Relaxed structures: Ag2PbSnSe4

In Ag2PbSnSe4, one Sn atom in 4 was replaced by Si, In or Bi. All runs used one cell of 32 atoms, in which the atoms and the lattice relaxed.

Ag2PbSnSe4 (I-4), relaxed in PBEsol (VASP):
{"group": "I-4", "cell": {"a": 6.1, "c": 12.702}, "sites": [["Ag", "2a", 0, 0, 0], ["Ag", "2d", 0, 0.5, 0.75], ["Pb", "2c", 0, 0.5, 0.25], ["Se", "8g", 0.2219, 0.2686, 0.6138], ["Sn", "2b", 0, 0, 0.5]]}

Si substituting for Sn in Ag2PbSnSe4 (I-4), 1 in 4, relaxed in PBEsol (VASP):
{"group": "I-4", "cell": {"a": 8.551, "c": 25.268}, "sites": [["Ag", "4e", 0, 0, 0.2525], ["Ag", "4f", 0, 0.5, 0.5042], ["Ag", "8g", 0.2381, 0.76, 0.8777], ["Pb", "8g", 0.2327, 0.7451, 0.1236], ["Se", "8g", 0.0153, 0.2423, 0.5599], ["Se", "8g", 0.0157, 0.7475, 0.8073], ["Se", "8g", 0.0298, 0.2266, 0.0482], ["Se", "8g", 0.033, 0.7434, 0.3086], ["Si", "2a", 0, 0, 0], ["Sn", "2b", 0, 0, 0.5], ["Sn", "2c", 0, 0.5, 0.25], ["Sn", "2d", 0, 0.5, 0.75]]}

In substituting for Sn in Ag2PbSnSe4 (I-4), 1 in 4, relaxed in PBEsol (VASP):
{"group": "I-4", "cell": {"a": 8.626, "c": 25.228}, "sites": [["Ag", "4e", 0, 0, 0.2487], ["Ag", "4f", 0, 0.5, 0.004], ["Ag", "8g", 0.2425, 0.743, 0.3765], ["In", "2a", 0, 0, 0], ["Pb", "8g", 0.2408, 0.7459, 0.6252], ["Se", "8g", 0.0094, 0.2458, 0.06], ["Se", "8g", 0.0199, 0.7465, 0.307], ["Se", "8g", 0.0302, 0.2482, 0.5554], ["Se", "8g", 0.0306, 0.7451, 0.8076], ["Sn", "2b", 0, 0, 0.5], ["Sn", "2c", 0, 0.5, 0.25], ["Sn", "2d", 0, 0.5, 0.75]]}

Bi substituting for Sn in Ag2PbSnSe4 (I-4), 1 in 4, relaxed in PBEsol (VASP):
{"group": "I-4", "cell": {"a": 8.604, "c": 25.585}, "sites": [["Ag", "4e", 0, 0, 0.2456], ["Ag", "4f", 0, 0.5, 0.009], ["Ag", "8g", 0.2413, 0.7468, 0.3767], ["Bi", "2a", 0, 0, 0], ["Pb", "8g", 0.2206, 0.755, 0.6289], ["Se", "8g", 0.0055, 0.7448, 0.0687], ["Se", "8g", 0.0285, 0.7496, 0.3043], ["Se", "8g", 0.0286, 0.7426, 0.8087], ["Se", "8g", 0.037, 0.2526, 0.5524], ["Sn", "2b", 0, 0, 0.5], ["Sn", "2c", 0, 0.5, 0.25], ["Sn", "2d", 0, 0.5, 0.75]]}
